Relaxed structures: MgTiO3

In MgTiO3, every Ti atom was replaced by Ge or Hf. Each began in the structure of MgTiO3, and the atoms and the lattice relaxed within its symmetry.

MgHfO3 (R-3), held on the lattice of MgTiO3, relaxed in PBE (VASP):
{"group": "R-3", "cell": {"a": 5.096, "c": 14.023}, "sites": [["Hf", "6c", 0, 0, 0.142], ["Mg", "6c", 0, 0, 0.3522], ["O", "18f", 0.0033, 0.7012, 0.2496]]}
